Relaxed structures: NbCo2Al

In NbCo2Al, one Al atom in 8 was replaced by Si or Hg. All runs used one cell of 32 atoms, in which the atoms and the lattice relaxed.

Si substituting for Al in NbCo2Al (Fm-3m), 1 in 8, spin-polarized, relaxed in PBEsol:
{"group": "Fm-3m", "cell": {"a": 11.773}, "sites": [["Al", "4a", 0, 0, 0], ["Al", "24d", 0, 0.25, 0.25], ["Co", "32f", 0.123, 0.123, 0.377], ["Co", "32f", 0.1252, 0.1252, 0.1252], ["Nb", "8c", 0.25, 0.25, 0.25], ["Nb", "24e", 0, 0, 0.25], ["Si", "4b", 0, 0, 0.5]]}

Si substituting for Al in NbCo2Al (Fm-3m), 1 in 8, spin-polarized, relaxed in r2SCAN:
{"group": "Fm-3m", "cell": {"a": 11.852}, "sites": [["Al", "4a", 0, 0, 0], ["Al", "24d", 0, 0.25, 0.25], ["Co", "32f", 0.1233, 0.1233, 0.3767], ["Co", "32f", 0.1251, 0.1251, 0.1251], ["Nb", "8c", 0.25, 0.25, 0.25], ["Nb", "24e", 0, 0, 0.2501], ["Si", "4b", 0, 0, 0.5]]}

Hg substituting for Al in NbCo2Al (Fm-3m), 1 in 8, spin-polarized, relaxed in PBEsol:
{"group": "Fm-3m", "cell": {"a": 11.831}, "sites": [["Al", "4a", 0, 0, 0], ["Al", "24d", 0, 0.25, 0.25], ["Co", "32f", 0.1239, 0.1239, 0.1239], ["Co", "32f", 0.1297, 0.1297, 0.3703], ["Hg", "4b", 0, 0, 0.5], ["Nb", "8c", 0.25, 0.25, 0.25], ["Nb", "24e", 0, 0, 0.2505]]}

Hg substituting for Al in NbCo2Al (Fm-3m), 1 in 8, spin-polarized, relaxed in r2SCAN:
{"group": "Fm-3m", "cell": {"a": 11.913}, "sites": [["Al", "4a", 0, 0, 0], ["Al", "24d", 0, 0.25, 0.25], ["Co", "32f", 0.1241, 0.1241, 0.1241], ["Co", "32f", 0.1295, 0.1295, 0.3705], ["Hg", "4b", 0, 0, 0.5], ["Nb", "8c", 0.25, 0.25, 0.25], ["Nb", "24e", 0, 0, 0.2503]]}
